Relaxed structures: Bi2Se2Te

Sheets with different numbers of (0001) layers were taken from layered Bi2Se2Te, stacked as in the bulk. Each sheet stands free in vacuum, and its atoms and in-plane lattice relaxed.

A sheet of Bi2Se2Te (R-3m), 1 layer, relaxed in PBE+D3(BJ) (Quantum ESPRESSO):
5
Lattice="4.1996 0 0 -2.0998 3.637 0 0 0 20.2581" pbc="T T F"
Se 0 2.425 6.469
Bi 2.1 1.212 8.006
Te 0 0 10.129
Bi 0 2.425 12.252
Se 2.1 1.212 13.789

A sheet of Bi2Se2Te (R-3m), 2 layers, relaxed in PBE+D3(BJ) (Quantum ESPRESSO):
10
Lattice="4.212 0 0 -2.106 3.6477 0 0 0 29.8961" pbc="T T F"
Se 0 2.432 6.457
Bi 2.106 1.216 7.984
Te 0 0 10.107
Bi 0 2.432 12.216
Se 2.106 1.216 13.754
Se 0 0 16.142
Bi 0 2.432 17.68
Te 2.106 1.216 19.789
Bi 0 0 21.912
Se 0 2.432 23.439

A sheet of Bi2Se2Te (R-3m), 3 layers, relaxed in PBE+D3(BJ) (Quantum ESPRESSO):
15
Lattice="4.2154 0 0 -2.1077 3.6506 0 0 0 39.5342" pbc="T T F"
Se 0 2.434 6.457
Bi 2.108 1.217 7.982
Te 0 0 10.103
Bi 0 2.434 12.21
Se 2.108 1.217 13.745
Se 0 0 16.126
Bi 0 2.434 17.658
Te 2.108 1.217 19.767
Bi 0 0 21.877
Se 0 2.434 23.408
Se 2.108 1.217 25.789
Bi 0 0 27.325
Te 0 2.434 29.431
Bi 2.108 1.217 31.552
Se 0 0 33.077
